Relaxed structures: Sc5Ge3

In Sc5Ge3, one Sc atom in 20 (8-fold site) was replaced by In, Sb or Au. All runs used one cell of 32 atoms, in which the atoms and the lattice relaxed.

In substituting for Sc (8-fold site) in Sc5Ge3 (P63/mcm), 1 in 20, relaxed in r2SCAN:
{"group": "P312", "cell": {"a": 7.961, "c": 11.755}, "sites": [["Ge", "6l", 0.0011, 0.3936, 0.3755], ["Ge", "6l", 0.3938, 0.0084, 0.8716], ["In", "1c", "1/3", "2/3", 0], ["Sc", "1d", "1/3", "2/3", 0.5], ["Sc", "1e", "2/3", "1/3", 0], ["Sc", "1f", "2/3", "1/3", 0.5], ["Sc", "2h", "1/3", "2/3", 0.2476], ["Sc", "2i", "2/3", "1/3", 0.2515], ["Sc", "6l", 0.0004, 0.242, 0.6263], ["Sc", "6l", 0.0017, 0.2446, 0.1225]]}

In substituting for Sc (8-fold site) in Sc5Ge3 (P63/mcm), 1 in 20, relaxed in PBEsol:
{"group": "P312", "cell": {"a": 7.902, "c": 11.588}, "sites": [["Ge", "6l", 0.0011, 0.3947, 0.3755], ["Ge", "6l", 0.3949, 0.0083, 0.8716], ["In", "1c", "1/3", "2/3", 0], ["Sc", "1d", "1/3", "2/3", 0.5], ["Sc", "1e", "2/3", "1/3", 0], ["Sc", "1f", "2/3", "1/3", 0.5], ["Sc", "2h", "1/3", "2/3", 0.2481], ["Sc", "2i", "2/3", "1/3", 0.2515], ["Sc", "6l", 0.0005, 0.2415, 0.6262], ["Sc", "6l", 0.0019, 0.2443, 0.1225]]}

In substituting for Sc (8-fold site) in Sc5Ge3 (P63/mcm), 1 in 20, relaxed in HSE06:
{"group": "P312", "cell": {"a": 7.956, "c": 11.747}, "sites": [["Ge", "6l", 0.0011, 0.3945, 0.3756], ["Ge", "6l", 0.3947, 0.0081, 0.8716], ["In", "1c", "1/3", "2/3", 0], ["Sc", "1d", "1/3", "2/3", 0.5], ["Sc", "1e", "2/3", "1/3", 0], ["Sc", "1f", "2/3", "1/3", 0.5], ["Sc", "2h", "1/3", "2/3", 0.2474], ["Sc", "2i", "2/3", "1/3", 0.2514], ["Sc", "6l", 0.0004, 0.2411, 0.6263], ["Sc", "6l", 0.0011, 0.2429, 0.1226]]}

Sb substituting for Sc (8-fold site) in Sc5Ge3 (P63/mcm), 1 in 20, relaxed in r2SCAN:
{"group": "P312", "cell": {"a": 7.996, "c": 11.697}, "sites": [["Ge", "6l", 0.002, 0.3937, 0.3754], ["Ge", "6l", 0.3945, 0.015, 0.8693], ["Sb", "1c", "1/3", "2/3", 0], ["Sc", "1d", "1/3", "2/3", 0.5], ["Sc", "1e", "2/3", "1/3", 0], ["Sc", "1f", "2/3", "1/3", 0.5], ["Sc", "2h", "1/3", "2/3", 0.2431], ["Sc", "2i", "2/3", "1/3", 0.2524], ["Sc", "6l", 0.0004, 0.2428, 0.627], ["Sc", "6l", 0.0036, 0.2466, 0.1221]]}

Sb substituting for Sc (8-fold site) in Sc5Ge3 (P63/mcm), 1 in 20, relaxed in PBEsol:
{"group": "P312", "cell": {"a": 7.934, "c": 11.535}, "sites": [["Ge", "6l", 0.002, 0.3948, 0.3753], ["Ge", "6l", 0.3959, 0.0143, 0.8694], ["Sb", "1c", "1/3", "2/3", 0], ["Sc", "1d", "1/3", "2/3", 0.5], ["Sc", "1e", "2/3", "1/3", 0], ["Sc", "1f", "2/3", "1/3", 0.5], ["Sc", "2h", "1/3", "2/3", 0.2438], ["Sc", "2i", "2/3", "1/3", 0.2528], ["Sc", "6l", 0.0005, 0.2424, 0.6267], ["Sc", "6l", 0.0033, 0.2455, 0.1223]]}

Sb substituting for Sc (8-fold site) in Sc5Ge3 (P63/mcm), 1 in 20, relaxed in HSE06:
{"group": "P312", "cell": {"a": 7.991, "c": 11.686}, "sites": [["Ge", "6l", 0.002, 0.3948, 0.3753], ["Ge", "6l", 0.3955, 0.0142, 0.8696], ["Sb", "1c", "1/3", "2/3", 0], ["Sc", "1d", "1/3", "2/3", 0.5], ["Sc", "1e", "2/3", "1/3", 0], ["Sc", "1f", "2/3", "1/3", 0.5], ["Sc", "2h", "1/3", "2/3", 0.2423], ["Sc", "2i", "2/3", "1/3", 0.2518], ["Sc", "6l", 0.0003, 0.2416, 0.6272], ["Sc", "6l", 0.0027, 0.2448, 0.1221]]}

Au substituting for Sc (8-fold site) in Sc5Ge3 (P63/mcm), 1 in 20, relaxed in r2SCAN:
{"group": "P312", "cell": {"a": 7.947, "c": 11.707}, "sites": [["Au", "1c", "1/3", "2/3", 0], ["Ge", "6l", 0.0019, 0.3947, 0.375], ["Ge", "6l", 0.3938, 0.0088, 0.8738], ["Sc", "1d", "1/3", "2/3", 0.5], ["Sc", "1e", "2/3", "1/3", 0], ["Sc", "1f", "2/3", "1/3", 0.5], ["Sc", "2h", "1/3", "2/3", 0.2441], ["Sc", "2i", "2/3", "1/3", 0.2506], ["Sc", "6l", 0.0002, 0.2416, 0.6274], ["Sc", "6l", 0.0036, 0.2491, 0.1196]]}

Au substituting for Sc (8-fold site) in Sc5Ge3 (P63/mcm), 1 in 20, relaxed in PBEsol:
{"group": "P312", "cell": {"a": 7.887, "c": 11.531}, "sites": [["Au", "1c", "1/3", "2/3", 0], ["Ge", "6l", 0.0016, 0.3955, 0.3747], ["Ge", "6l", 0.3948, 0.0074, 0.8749], ["Sc", "1d", "1/3", "2/3", 0.5], ["Sc", "1e", "2/3", "1/3", 0], ["Sc", "1f", "2/3", "1/3", 0.5], ["Sc", "2h", "1/3", "2/3", 0.2451], ["Sc", "2i", "2/3", "1/3", 0.2505], ["Sc", "6l", 0.0004, 0.2415, 0.627], ["Sc", "6l", 0.0033, 0.248, 0.1201]]}

Au substituting for Sc (8-fold site) in Sc5Ge3 (P63/mcm), 1 in 20, relaxed in HSE06:
{"group": "P312", "cell": {"a": 7.941, "c": 11.711}, "sites": [["Au", "1c", "1/3", "2/3", 0], ["Ge", "6l", 0.0019, 0.3957, 0.3751], ["Ge", "6l", 0.3952, 0.0081, 0.8739], ["Sc", "1d", "1/3", "2/3", 0.5], ["Sc", "1e", "2/3", "1/3", 0], ["Sc", "1f", "2/3", "1/3", 0.5], ["Sc", "2h", "1/3", "2/3", 0.2445], ["Sc", "2i", "2/3", "1/3", 0.2507], ["Sc", "6l", 0.0002, 0.2405, 0.6273], ["Sc", "6l", 0.0028, 0.2465, 0.1199]]}
